Monoclinic K4HClBr2 from first principles

This crystal was derived from Cs4HClBr2 (P2/m) by replacing Cs by K.

How was it computed?
VASP relaxed the cell in PBEsol, with PBE PAW potentials (H, Cl, K_sv, Br), a 520 eV cutoff, Gaussian smearing of 0.02 eV. That geometry also served for the hybrid HSE06 (VASP). A copy was also relaxed with the machine-learned potential PET-OMAD-S and r2SCAN (VASP).

Computing times, on virtual CPUs of a shared AMD EPYC server
Method | k-points | One run
PBEsol (VASP) | 3×6×3 | 2.4 min on 1 CPU
r2SCAN (VASP) | 3×6×3 | 4.8 min on 1 CPU
r2SCAN-L (VASP) | 3×6×3 | 8.8 min on 4 CPUs
DD-RSH-CAM (VASP) | 2×3×2 | 3.4 min on 4 CPUs
HSE06 (VASP) | 2×4×2 | 2.9 min on 8 CPUs
PET-OMAD-S | n/a | under 1 s on 1 CPU
One run is the wall time to compute the 8-atom cell from scratch, at fixed geometry with those k-points, plus any analysis of its bands, orbitals and charges, which differs between methods. One run of DD-RSH-CAM (VASP) leaves out the run for its permittivity. Semilocal runs correct the energies, forces and stresses of HSE06 (VASP) for a coarse k-mesh, and a single run's time leaves them out.

The formation energy's elemental references include the Br2 molecule. The HSE06 k-mesh is coarse, which can put its gap about 0.05 eV off.

Where are the atoms?
The crystal is monoclinic (P2/m). Its primitive cell in POSCAR format:
K4HClBr2
1.0
7.6931 0 -0.0006
0 4.4449 0
-2.5534 0 7.2993
H Cl Br K
1 1 2 4
Direct
0 0 0
0.5 0.5 0
0 0.5 0.5
0.5 0 0.5
0.2472 0 0.7689
0.7528 0 0.2311
0.2354 0.5 0.2276
0.7646 0.5 0.7724

What is known of its stability?
At 0 K, PBEsol finds no imaginary vibration at the zone centre.

What does the calculation predict?
Property | PBEsol | HSE06 | PET-OMAD-S | r2SCAN
Band gap (eV) | 3.76 | 4.98 | n/a | 4.33
Formation energy (eV/atom) | −1.455 | n/a | −1.457 | −1.647
Volume per atom (Å³) | 31.20 | n/a | 31.16 | 31.98
Mean static permittivity | 7.0 | n/a | n/a | n/a
Bulk modulus (GPa) | 15 | n/a | 14 | 16
Long-wavelength refractive index | 1.62 | n/a | n/a | n/a
Shear modulus (GPa) | 9 | n/a | 8 | 9
Debye temperature from elasticity (K) | 202 | n/a | 196 | 208

In PBEsol the gap is indirect; the valence edge is mainly H s. The hybrid DD-RSH-CAM in the program VASP disagrees on the band gap, giving 6.75 eV.